Relaxed structures: TiZn3

Films of TiZn3 with (111) faces were cut to different thicknesses. Each has the bulk's composition, and bare surfaces. The in-plane lattice was held at the bulk's, and all atoms relaxed.

The (111) surface of TiZn3 (Pm-3m), 8.9 Å film, relaxed in PBEsol (GPAW):
16
Lattice="5.4505 0 0 -2.7253 4.7203 0 0 0 19.6849" pbc="T T F"
Zn 0 1.5 6.434
Zn -1.426 3.97 6.434
Zn 1.426 3.97 6.434
Ti 2.725 1.573 6.723
Ti 0 3.147 8.471
Zn 1.327 0.766 8.808
Zn 4.123 0.766 8.808
Zn 2.725 3.188 8.808
Zn -1.327 2.381 10.877
Zn 1.327 2.381 10.877
Zn 0 4.679 10.877
Ti 0 0 11.214
Ti 2.725 1.573 12.961
Zn 0 1.647 13.251
Zn -1.299 3.897 13.251
Zn 1.299 3.897 13.251

The (111) surface of TiZn3 (Pm-3m), 13.4 Å film, relaxed in PBEsol (GPAW):
24
Lattice="5.4505 0 0 -2.7253 4.7203 0 0 0 24.1415" pbc="T T F"
Zn 0 1.507 6.521
Zn -1.42 3.967 6.521
Zn 1.42 3.967 6.521
Ti 2.725 1.573 6.608
Ti 0 3.147 8.61
Zn 1.366 0.789 8.787
Zn 4.084 0.789 8.787
Zn 2.725 3.143 8.787
Zn -1.341 2.373 10.939
Zn 1.341 2.373 10.939
Zn 0 4.695 10.939
Ti 0 0 11.036
Ti 2.725 1.573 13.105
Zn 0 1.598 13.203
Zn -1.341 3.921 13.203
Zn 1.341 3.921 13.203
Zn 1.359 0.785 15.355
Zn 4.092 0.785 15.355
Zn 2.725 3.151 15.355
Ti 0 3.147 15.532
Ti 0 0 17.534
Zn 2.725 0.066 17.62
Zn 1.42 2.327 17.62
Zn 4.031 2.327 17.62

The (111) surface of TiZn3 (Pm-3m), 17.8 Å film, relaxed in PBEsol (GPAW):
32
Lattice="5.4505 0 0 -2.7253 4.7203 0 0 0 28.5981" pbc="T T F"
Zn 0 1.509 6.524
Zn -1.418 3.966 6.524
Zn 1.418 3.966 6.524
Ti 2.725 1.573 6.587
Ti 0 3.147 8.627
Zn 1.37 0.791 8.781
Zn 4.08 0.791 8.781
Zn 2.725 3.138 8.781
Zn -1.344 2.371 10.948
Zn 1.344 2.371 10.948
Zn 0 4.699 10.948
Ti 0 0 11.018
Ti 2.725 1.573 13.131
Zn 0 1.585 13.206
Zn -1.353 3.928 13.206
Zn 1.353 3.928 13.206
Zn 1.373 0.793 15.392
Zn 4.078 0.793 15.392
Zn 2.725 3.135 15.392
Ti 0 3.147 15.467
Ti 0 0 17.58
Zn 2.725 0.022 17.65
Zn 1.381 2.349 17.65
Zn 4.069 2.349 17.65
Zn 0 1.582 19.817
Zn -1.355 3.929 19.817
Zn 1.355 3.929 19.817
Ti 2.725 1.573 19.971
Ti 0 3.147 22.011
Zn 1.307 0.755 22.074
Zn 4.144 0.755 22.074
Zn 2.725 3.211 22.074
